Crystal record: Nb2VAu2 (I4/mmm)

The starting structure is a calculated one from the Open Quantum Materials Database.

How was it computed?
The geometry is from r2SCAN (our DFT code, 500 eV cutoff) under symmetry constraints. Single-point runs followed with the hybrid HSE06 (our DFT code). Values from PBEsol (ABINIT) and the machine-learned potential PET-OMAD-S follow a separate relaxation.

Computing times, on virtual CPUs of a shared AMD EPYC server
Method | k-points | One run
r2SCAN (our DFT code) | 10×10×10 | 57 s on 1 CPU
r2SCAN (GPAW) | 10×10×10 | not given
PBEsol (ABINIT) | 10×10×10 | not given
mBEEF (VASP) | 10×10×10 | not given
r2SCAN+SOC (our DFT code) | 10×10×10 | 2.2 min on 1 CPU
HSE06 (our DFT code) | 10×10×10 | 63 s on 8 CPUs
PET-OMAD-S | n/a | under 1 s on 1 CPU
One run is the wall time to compute the 5-atom cell from scratch, at fixed geometry with those k-points, plus any analysis of its bands, orbitals and charges, which differs between methods.

HSE06 tends to make a metal's bands too wide and its moments too large, so a GGA is often nearer to measurement. The density of states is a broadened average over interpolated bands, and can be 20% or more from the value at the Fermi level itself.

What does the calculation predict?
Formation energy (eV/atom): r2SCAN gives −0.148, PBEsol gives −0.139, PET-OMAD-S gives −0.158
Volume per atom (Å³): r2SCAN gives 16.79, PBEsol gives 16.43, PET-OMAD-S gives 16.38
Bulk modulus (GPa): PET-OMAD-S gives 186
Density of states at E_F (states/eV per atom): r2SCAN gives 0.73, HSE06 gives 0.57, PBEsol gives 0.75

It has no band gap in r2SCAN, and the states at the Fermi level are mainly Nb d and V d. It has none in HSE06 either.

What is known of its stability?
At 0 K, PET-OMAD-S finds no imaginary vibration in a supercell of 80 atoms.

Where are the atoms?
The crystal is tetragonal, I4/mmm (No. 139), with a = 3.306 Å, c = 15.364 Å. Its sites are V 2a (0, 0, 0); Nb 4e (0, 0, 0.4052); Au 4e (0, 0, 0.1966).